Crystal record: KRb2YI6 (R-3)

This crystal was built from Rb3ScBr6 (R-3) by replacing Sc by Y, then replacing Br by I, then replacing 33.3% of the Rb by K in an ordered pattern.

How was it computed?
HSE06: hybrid DFT (our DFT code), gave the structure
r2SCAN: meta-GGA DFT (our DFT code), relaxed for itself
PET-OMat-S: machine-learned potential, relaxed for itself

Computing times, on virtual CPUs of a shared AMD EPYC server
Method | k-points | One run
HSE06 (our DFT code) | 3×3×3 | 76 s on 2 CPUs
r2SCAN (our DFT code) | 3×3×3 | 46 s on 1 CPU
LAK (VASP) | 3×3×3 | not given
rMS-RPBEl (VASP) | 3×3×3 | not given
TPSSh (VASP) | 2×2×2 | not given
PET-OMat-S | n/a | under 1 s on 1 CPU
One run is the wall time to compute the 10-atom cell from scratch, at fixed geometry with those k-points, plus any analysis of its bands, orbitals and charges, which differs between methods. Semilocal runs correct the energies, forces and stresses of TPSSh (VASP) for a coarse k-mesh, and a single run's time leaves them out.

Spin-orbit coupling is left out of the properties listed below, though the crystal holds I. The formation energy's elemental references include the I2 molecule.

Where are the atoms?
data_KRb2YI6
_symmetry_space_group_name_H-M 'R-3'
_symmetry_Int_Tables_number 148
_cell_length_a 9.05
_cell_length_b 9.05
_cell_length_c 21.235
_cell_angle_alpha 90
_cell_angle_beta 90
_cell_angle_gamma 120
loop_
_atom_site_label
_atom_site_fract_x
_atom_site_fract_y
_atom_site_fract_z
Y1 0 0 0.5
I1 0.0386 0.4218 0.2494
K1 0 0 0
Rb1 0 0 0.2784

What does the calculation predict?
Property | HSE06 | r2SCAN | PET-OMat-S
Band gap (eV) | 4.60 | 3.93 | n/a
Formation energy (eV/atom) | −1.726 | −1.842 | −1.606
Volume per atom (Å³) | 50.21 | 49.17 | 51.15
Bulk modulus (GPa) | n/a | n/a | 9

In HSE06 the gap is direct. PBEsol+D3(BJ)-ATM in our DFT code disagrees on the volume per atom, giving 43.36 Å³. rMS-RPBEl in the program VASP disagrees on the volume per atom, giving 55.91 Å³.

What is known of its stability?
At 0 K, HSE06 finds no imaginary vibration at the zone centre, though PBEsol+D3(BJ)-ATM in our DFT code finds almost no stiffness against one strain.